Relaxed structures: InFeF3

In InFeF3, one Fe atom in 7 was replaced by Cr or Rh. All runs used one cell of 35 atoms, in which the atoms and the lattice relaxed.

InFeF3 (Pm-3m), spin-polarized, relaxed in PBEsol:
{"group": "Pm-3m", "cell": {"a": 4.133}, "sites": [["F", "3d", 0, 0, 0.5], ["Fe", "1a", 0, 0, 0], ["In", "1b", 0.5, 0.5, 0.5]]}

Cr substituting for Fe in InFeF3 (Pm-3m), 1 in 7, spin-polarized, relaxed in PBEsol:
35
Lattice="4.1291 4.1295 4.1292 4.1332 -8.2642 0.0011 0.0014 4.134 -8.2643" pbc="T T T"
In 4.061 0.027 -6.172
F 2.054 2.083 -6.244
In 4.108 -4.163 -6.132
F 4.172 -2.054 -4.154
F 4.124 6.207 -4.165
Fe 2.063 -2.051 -4.133
Fe 6.213 -2.062 -4.144
F 2.044 -0.006 -4.127
F 6.222 0.007 -4.15
F 0.008 2.057 -4.114
Fe 2.053 2.063 -4.134
F 4.093 2.054 -4.123
Fe 6.203 2.051 -4.143
F 2.066 4.133 -4.14
In 4.099 -4.059 -2.1
F 2.058 -2.044 -2.065
In 4.204 -0.027 -2.105
F 6.195 2.065 -2.073
In 4.157 4.164 -2.146
F 6.21 -2.083 -2.034
F 2.066 2.064 -1.948
F 4.257 -6.2 -0.002
F 6.201 -4.257 -0.005
Fe 2.062 -2.062 -0.02
F 4.132 -2.067 -0.007
Fe 6.201 -2.072 0.007
F 6.181 0.037 0.006
F 2.064 0.123 -0.009
Cr 2.065 2.065 -0.008
F 4.007 2.067 -0.003
F 2.065 2.066 1.933
F 6.208 -2.091 2.051
In 4.163 -0.075 2.085
In 4.129 4.129 2.056
F 6.212 -0.042 4.111

Rh substituting for Fe in InFeF3 (Pm-3m), 1 in 7, spin-polarized, relaxed in PBEsol (doubtful):
{"group": "R-3", "cell": {"a": 15.473, "c": 7.28}, "sites": [["F", "9d", 0, 0.5, 0.5], ["F", "18f", 0.0251, 0.4041, 0.8372], ["F", "18f", 0.0257, 0.898, 0.8044], ["F", "18f", 0.0726, 0.2198, 0.5004], ["Fe", "18f", 0.0499, 0.8047, 0.6549], ["In", "3b", 0, 0, 0.5], ["In", "18f", 0.0435, 0.8217, 0.1627], ["Rh", "3a", 0, 0, 0]]}

Rh substituting for Fe in InFeF3 (Pm-3m), 1 in 7, spin-polarized, relaxed in r2SCAN (doubtful: the cells may differ in a second way, such as a distortion that only some of them made, so their differences needn't come from the stated change):
{"group": "R-3", "cell": {"a": 15.67, "c": 7.318}, "sites": [["F", "9d", 0, 0.5, 0.5], ["F", "18f", 0.0214, 0.4028, 0.8343], ["F", "18f", 0.0256, 0.8948, 0.8067], ["F", "18f", 0.0724, 0.2183, 0.4997], ["Fe", "18f", 0.0499, 0.8045, 0.6585], ["In", "3b", 0, 0, 0.5], ["In", "18f", 0.0424, 0.8197, 0.174], ["Rh", "3a", 0, 0, 0]]}
